Relaxed structures: Hf2PSe2

In Hf2PSe2, every Se atom was replaced by S or Te. Each began in the structure of Hf2PSe2, and the atoms and the lattice relaxed within its symmetry.

Hf2PSe2 (R-3m), relaxed in BEEF-vdW (VASP):
{"group": "R-3m", "cell": {"a": 3.72, "c": 29.098}, "sites": [["Hf", "6c", 0, 0, 0.3849], ["P", "3a", 0, 0, 0], ["Se", "6c", 0, 0, 0.2263]]}

Hf2PSe2 (R-3m), relaxed in LDA (Quantum ESPRESSO):
{"group": "R-3m", "cell": {"a": 3.632, "c": 26.868}, "sites": [["Hf", "6c", 0, 0, 0.3884], ["P", "3a", 0, 0, 0], ["Se", "6c", 0, 0, 0.2186]]}

Hf2PSe2 (R-3m), relaxed in r2SCAN+D3(BJ)-ATM (our DFT code):
{"group": "R-3m", "cell": {"a": 3.7, "c": 27.867}, "sites": [["Hf", "6c", 0, 0, 0.3872], ["P", "3a", 0, 0, 0], ["Se", "6c", 0, 0, 0.2224]]}

Hf2PSe2 (R-3m), relaxed in HSE06+D3(BJ) (our DFT code):
{"group": "R-3m", "cell": {"a": 3.648, "c": 26.902}, "sites": [["Hf", "6c", 0, 0, 0.3891], ["P", "3a", 0, 0, 0], ["Se", "6c", 0, 0, 0.2182]]}

Hf2PSe2 (R-3m), relaxed in optB88-vdW (CP2K):
{"group": "R-3m", "cell": {"a": 3.723, "c": 27.942}, "sites": [["Hf", "6c", 0, 0, 0.3872], ["P", "3a", 0, 0, 0], ["Se", "6c", 0, 0, 0.2219]]}

Hf2PS2 (R-3m), relaxed in rVV10 (our DFT code):
{"group": "R-3m", "cell": {"a": 3.679, "c": 26.707}, "sites": [["Hf", "6c", 0, 0, 0.3917], ["P", "3a", 0, 0, 0], ["S", "6c", 0, 0, 0.2209]]}

Hf2PS2 (R-3m), relaxed in LDA (Quantum ESPRESSO):
{"group": "R-3m", "cell": {"a": 3.576, "c": 25.981}, "sites": [["Hf", "6c", 0, 0, 0.3921], ["P", "3a", 0, 0, 0], ["S", "6c", 0, 0, 0.2194]]}

Hf2PS2 (R-3m), relaxed in HSE06+D3(BJ) (our DFT code):
{"group": "R-3m", "cell": {"a": 3.594, "c": 26.02}, "sites": [["Hf", "6c", 0, 0, 0.3925], ["P", "3a", 0, 0, 0], ["S", "6c", 0, 0, 0.219]]}

Hf2PS2 (R-3m), relaxed in optB88-vdW (CP2K):
{"group": "R-3m", "cell": {"a": 3.652, "c": 26.689}, "sites": [["Hf", "6c", 0, 0, 0.3915], ["P", "3a", 0, 0, 0], ["S", "6c", 0, 0, 0.2215]]}

Hf2PTe2 (R-3m), relaxed in rVV10 (our DFT code):
{"group": "R-3m", "cell": {"a": 3.85, "c": 29.669}, "sites": [["Hf", "6c", 0, 0, 0.3814], ["P", "3a", 0, 0, 0], ["Te", "6c", 0, 0, 0.2218]]}

Hf2PTe2 (R-3m), relaxed in BEEF-vdW (VASP):
{"group": "R-3m", "cell": {"a": 3.822, "c": 30.373}, "sites": [["Hf", "6c", 0, 0, 0.3799], ["P", "3a", 0, 0, 0], ["Te", "6c", 0, 0, 0.2249]]}

Hf2PTe2 (R-3m), relaxed in LDA (Quantum ESPRESSO):
{"group": "R-3m", "cell": {"a": 3.737, "c": 28.481}, "sites": [["Hf", "6c", 0, 0, 0.3823], ["P", "3a", 0, 0, 0], ["Te", "6c", 0, 0, 0.2193]]}

Hf2PTe2 (R-3m), relaxed in r2SCAN+D3(BJ)-ATM (our DFT code):
{"group": "R-3m", "cell": {"a": 3.806, "c": 29.779}, "sites": [["Hf", "6c", 0, 0, 0.3811], ["P", "3a", 0, 0, 0], ["Te", "6c", 0, 0, 0.2236]]}

Hf2PTe2 (R-3m), relaxed in HSE06+D3(BJ) (our DFT code):
{"group": "R-3m", "cell": {"a": 3.737, "c": 28.505}, "sites": [["Hf", "6c", 0, 0, 0.3832], ["P", "3a", 0, 0, 0], ["Te", "6c", 0, 0, 0.2185]]}

Hf2PTe2 (R-3m), relaxed in optB88-vdW (CP2K):
{"group": "R-3m", "cell": {"a": 3.841, "c": 29.927}, "sites": [["Hf", "6c", 0, 0, 0.3808], ["P", "3a", 0, 0, 0], ["Te", "6c", 0, 0, 0.2235]]}

Hf2PTe2 (R-3m), held on the lattice of Hf2PSe2, relaxed in r2SCAN+D3(BJ) (our DFT code):
{"group": "R-3m", "cell": {"a": 3.695, "c": 27.655}, "sites": [["Hf", "6c", 0, 0, 0.384], ["P", "3a", 0, 0, 0], ["Te", "6c", 0, 0, 0.216]]}

Hf2PTe2 (R-3m), held on the lattice of Hf2PSe2, relaxed in rVV10 (our DFT code):
{"group": "R-3m", "cell": {"a": 3.743, "c": 27.764}, "sites": [["Hf", "6c", 0, 0, 0.3837], ["P", "3a", 0, 0, 0], ["Te", "6c", 0, 0, 0.2156]]}

Hf2PTe2 (R-3m), held on the lattice of Hf2PSe2, relaxed in LDA (Quantum ESPRESSO):
{"group": "R-3m", "cell": {"a": 3.632, "c": 26.871}, "sites": [["Hf", "6c", 0, 0, 0.3843], ["P", "3a", 0, 0, 0], ["Te", "6c", 0, 0, 0.2138]]}

Hf2PTe2 (R-3m), held on the lattice of Hf2PSe2, relaxed in HSE06+D3(BJ) (our DFT code):
{"group": "R-3m", "cell": {"a": 3.648, "c": 26.904}, "sites": [["Hf", "6c", 0, 0, 0.3849], ["P", "3a", 0, 0, 0], ["Te", "6c", 0, 0, 0.2136]]}

Hf2PTe2 (R-3m), held on the lattice of Hf2PSe2, relaxed in optB88-vdW (CP2K):
{"group": "R-3m", "cell": {"a": 3.724, "c": 27.938}, "sites": [["Hf", "6c", 0, 0, 0.3835], ["P", "3a", 0, 0, 0], ["Te", "6c", 0, 0, 0.2166]]}
